Computed properties of KRe2S6 (Fd-3m)

This crystal was derived from CsOs2S6 (Fd-3m; itself made from CsOs2O6 by substitution) by replacing Cs by K, then replacing Os by Re.

Method
PBE: plane-wave DFT (GPAW), gave the structure
MACE-MPA-0: machine-learned potential, relaxed for itself
r2SCAN+rVV10: meta-GGA DFT (VASP), relaxed for itself

Computing times, on virtual CPUs of a shared server
Method | k-points | One run
PBE (GPAW) | 5×5×5 | 3.6 min on 8 CPUs
r2SCAN+rVV10 (VASP) | 5×5×5 | not given
HSE06 (VASP) | 3×3×3 | not given
MACE-MPA-0 | n/a | under 1 s on 1 CPU
One run is the wall time to compute the 18-atom cell from scratch, at fixed geometry with those k-points, plus any analysis of its bands, orbitals and charges, which differs between methods.

A machine-learned potential finds that this structure, once disturbed, distorts and gains at least 70 meV per atom. The density of states is a broadened average over interpolated bands, and can be 20% or more from the value at the Fermi level itself. The formation energy's elemental references include the S8 molecule.

Structure
The crystal is cubic (Fd-3m). Its primitive cell in POSCAR format:
KRe2S6
1.0
0 6.1526 6.1526
6.1526 0 6.1526
6.1526 6.1526 0
S K Re
12 2 4
Direct
0.3032 0.6968 0.6968
0.5532 0.9468 0.9468
0.6968 0.6968 0.3032
0.6968 0.3032 0.3032
0.9468 0.5532 0.9468
0.5532 0.5532 0.9468
0.9468 0.9468 0.5532
0.9468 0.5532 0.5532
0.3032 0.6968 0.3032
0.6968 0.3032 0.6968
0.5532 0.9468 0.5532
0.3032 0.3032 0.6968
0.25 0.25 0.25
0 0 0
0.125 0.625 0.625
0.625 0.625 0.125
0.625 0.625 0.625
0.625 0.125 0.625

Stability
At 0 K, MACE-MPA-0 finds it unstable, with imaginary vibration at the zone centre (down to 132i cm⁻¹).

Properties
Method | Formation energy (eV/atom) | Volume per atom (Å³) | Density of states within 0.4 eV of E_F (states/eV per atom)
PBE | −0.195 | 25.88 | 0.90
MACE-MPA-0 | −0.258 | 24.38 | n/a
r2SCAN+rVV10 | n/a | 25.16 | 0.85

It has no band gap in PBE, and the states at the Fermi level are mainly Re d and S p.